Relaxed structures: Ga7P4AsSb2

One point defect at a time was put into Ga7P4AsSb2: Ga vacancy (site 2 of 7); Ga vacancy (site 3 of 7). The perfect cell has 28 atoms. Its lattice was held, and the atoms relaxed.

A neutral Ga vacancy (site 2 of 7) in Ga7P4AsSb2 (Cm), 28-atom cell, relaxed in r2SCAN:
27
Lattice="0 -8.026 0 -8.7146 -2.0065 -0.0017 -5.047 2.0065 -9.131" pbc="T T T"
Ga -5.122 -6.006 -9.023
Ga -5.116 -2.033 -9.026
P -6.476 -4.017 -8.782
P -6.44 -0.006 -8.782
Ga -10.689 -6.012 -7.84
P -11.895 -8.047 -7.667
P -11.891 -3.976 -7.673
Ga -7.559 -3.988 -6.671
Ga -7.549 -0.04 -6.681
P -8.796 -6.028 -6.321
P -8.831 -2.011 -6.347
Ga -4.006 -6.015 -5.527
Ga -4.016 -2.017 -5.533
Sb -5.598 -4.012 -4.886
Sb -5.581 -0.001 -4.915
Ga -9.294 -2.002 -4.053
Ga -9.356 -6.013 -4.017
Sb -2.268 -6.033 -3.576
Sb -2.27 -1.987 -3.587
Ga -6.325 -8.028 -2.375
Ga -6.298 -4.01 -2.307
As -7.738 -6.017 -2.169
As -7.738 -2.009 -2.154
Ga -3.301 -5.974 -1.11
Ga -3.274 -2.047 -1.113
P -4.533 -8.027 -0.839
P -4.572 -4.002 -0.736

A neutral Ga vacancy (site 2 of 7) in Ga7P4AsSb2 (Cm), 28-atom cell, relaxed in PBEsol (doubtful: it relaxed to a cell whose proportions differ from the given one's by over 8%):
27
Lattice="-0.0001 -8.0036 0 -8.6855 -2.001 -0.0026 -5.0311 2.0008 -9.1087" pbc="T T T"
Ga -5.094 -5.992 -8.996
Ga -5.086 -2.022 -8.993
P -6.411 -0.006 -8.754
P -6.439 -4.004 -8.747
Ga -10.675 -5.998 -7.816
P -11.801 -3.913 -7.679
P -11.805 -0.081 -7.681
Ga -7.544 -0.055 -6.664
Ga -7.552 -3.961 -6.648
P -8.884 -2.004 -6.4
P -8.772 -6.012 -6.313
Ga -3.992 -6.001 -5.549
Ga -3.991 -2.009 -5.548
Sb -5.577 -3.997 -4.874
Sb -5.569 -0.006 -4.904
Ga -9.266 -1.997 -4.077
Ga -9.325 -5.999 -4.012
Sb -2.281 -6.016 -3.563
Sb -2.276 -1.98 -3.569
Ga -6.295 -8.006 -2.362
Ga -6.251 -3.997 -2.285
As -7.707 -5.996 -2.164
As -7.715 -2.006 -2.163
Ga -3.291 -5.944 -1.085
Ga -3.271 -2.054 -1.09
P -4.507 -8.004 -0.824
P -4.583 -3.989 -0.636

A neutral Ga vacancy (site 3 of 7) in Ga7P4AsSb2 (Cm), 28-atom cell, relaxed in r2SCAN:
27
Lattice="0 -8.026 0 -8.7146 -2.0065 -0.0017 -5.047 2.0065 -9.131" pbc="T T T"
Ga -5.019 -5.996 -9.049
Ga -5.027 -2.035 -9.028
P -6.39 -4.02 -8.732
P -6.257 0.004 -8.582
Ga -10.532 -2.022 -7.772
Ga -10.526 -6.012 -7.705
P -11.844 -8.02 -7.605
P -11.871 -4.02 -7.552
Ga -7.552 -4.002 -6.597
P -8.665 -6.043 -6.266
P -8.681 -1.976 -6.298
Sb -6.359 0.011 -5.919
Ga -4.225 -6.247 -5.53
Ga -4.216 -1.774 -5.45
Sb -5.522 -4.014 -4.941
Ga -9.512 -6.014 -4.086
Ga -9.38 -2.018 -4.069
Sb -2.335 -6.087 -3.648
Sb -2.32 -1.945 -3.517
Ga -6.226 -4.023 -2.414
As -7.752 -5.99 -2.233
As -7.701 -2.04 -2.228
Ga -6.445 -8.02 -2.003
Ga -3.155 -6.004 -1.139
Ga -3.171 -2.02 -0.963
P -4.466 -8.007 -0.766
P -4.483 -4.028 -0.797

A neutral Ga vacancy (site 3 of 7) in Ga7P4AsSb2 (Cm), 28-atom cell, relaxed in PBEsol (doubtful: it relaxed to a cell whose proportions differ from the given one's by over 8%):
27
Lattice="-0.0001 -8.0036 0 -8.6855 -2.001 -0.0026 -5.0311 2.0008 -9.1087" pbc="T T T"
Ga -5.028 -6.001 -9.016
Ga -5.025 -2.005 -9.003
P -6.36 -4.007 -8.705
P -6.282 0.005 -8.526
Ga -10.484 -6.01 -7.735
Ga -10.469 -1.997 -7.741
P -11.814 -8.006 -7.574
P -11.819 -3.997 -7.523
Ga -7.505 -3.994 -6.584
P -8.607 -6.046 -6.25
P -8.594 -1.942 -6.245
Sb -6.324 0.011 -5.706
Ga -4.2 -6.224 -5.482
Ga -4.221 -1.789 -5.433
Sb -5.503 -4.017 -4.897
Ga -9.473 -5.971 -4.073
Ga -9.333 -2.044 -4.033
Sb -2.315 -6.074 -3.619
Sb -2.36 -1.936 -3.515
Ga -6.359 -7.992 -2.397
Ga -6.236 -4.013 -2.378
As -7.75 -5.97 -2.229
As -7.682 -2.031 -2.203
Ga -3.161 -6.011 -1.116
Ga -3.167 -1.991 -0.948
P -4.516 -7.988 -0.846
P -4.463 -4.014 -0.792
